Relaxed structures: B3N2As

A uniaxial stress strained B3N2As along [001]. Positive strain is tensile. Indices refer to the conventional cell of the ordered crystal (I-4m2). The atoms and the rest of the lattice relaxed, so that the only stress is the imposed one.

B3N2As (I-4m2), -1.2% uniaxial strain along [001], relaxed in r2SCAN (VASP):
{"group": "I-4m2", "cell": {"a": 2.853, "c": 12.001}, "sites": [["As", "2d", 0, 0.5, 0.75], ["B", "2a", 0, 0, 0], ["B", "4e", 0, 0, 0.36], ["N", "4f", 0, 0.5, 0.0697]]}

B3N2As (I-4m2), -1.2% uniaxial strain along [001], relaxed in PBEsol (Quantum ESPRESSO):
{"group": "I-4m2", "cell": {"a": 2.843, "c": 11.996}, "sites": [["As", "2d", 0, 0.5, 0.75], ["B", "2a", 0, 0, 0], ["B", "4e", 0, 0, 0.3613], ["N", "4f", 0, 0.5, 0.0694]]}

B3N2As (I-4m2), -2.4% uniaxial strain along [001], relaxed in r2SCAN (VASP):
{"group": "I-4m2", "cell": {"a": 2.861, "c": 11.855}, "sites": [["As", "2d", 0, 0.5, 0.75], ["B", "2a", 0, 0, 0], ["B", "4e", 0, 0, 0.3602], ["N", "4f", 0, 0.5, 0.0695]]}

B3N2As (I-4m2), -2.4% uniaxial strain along [001], relaxed in PBEsol (Quantum ESPRESSO):
{"group": "I-4m2", "cell": {"a": 2.851, "c": 11.85}, "sites": [["As", "2d", 0, 0.5, 0.75], ["B", "2a", 0, 0, 0], ["B", "4e", 0, 0, 0.3615], ["N", "4f", 0, 0.5, 0.0692]]}

B3N2As (I-4m2), -3.6% uniaxial strain along [001], relaxed in r2SCAN (VASP):
{"group": "I-4m2", "cell": {"a": 2.869, "c": 11.71}, "sites": [["As", "2d", 0, 0.5, 0.75], ["B", "2a", 0, 0, 0], ["B", "4e", 0, 0, 0.3604], ["N", "4f", 0, 0.5, 0.0693]]}

B3N2As (I-4m2), -3.6% uniaxial strain along [001], relaxed in PBEsol (Quantum ESPRESSO):
{"group": "I-4m2", "cell": {"a": 2.859, "c": 11.705}, "sites": [["As", "2d", 0, 0.5, 0.75], ["B", "2a", 0, 0, 0], ["B", "4e", 0, 0, 0.3617], ["N", "4f", 0, 0.5, 0.069]]}

B3N2As (I-4m2), -3.6% uniaxial strain along [001], other dimensions held, relaxed in r2SCAN (VASP):
{"group": "I-4m2", "cell": {"a": 2.846, "c": 11.71}, "sites": [["As", "2d", 0, 0.5, 0.75], ["B", "2a", 0, 0, 0], ["B", "4e", 0, 0, 0.3606], ["N", "4f", 0, 0.5, 0.0693]]}

B3N2As (I-4m2), -3.6% uniaxial strain along [001], other dimensions held, relaxed in PBEsol (Quantum ESPRESSO):
{"group": "I-4m2", "cell": {"a": 2.835, "c": 11.705}, "sites": [["As", "2d", 0, 0.5, 0.75], ["B", "2a", 0, 0, 0], ["B", "4e", 0, 0, 0.3619], ["N", "4f", 0, 0.5, 0.0691]]}
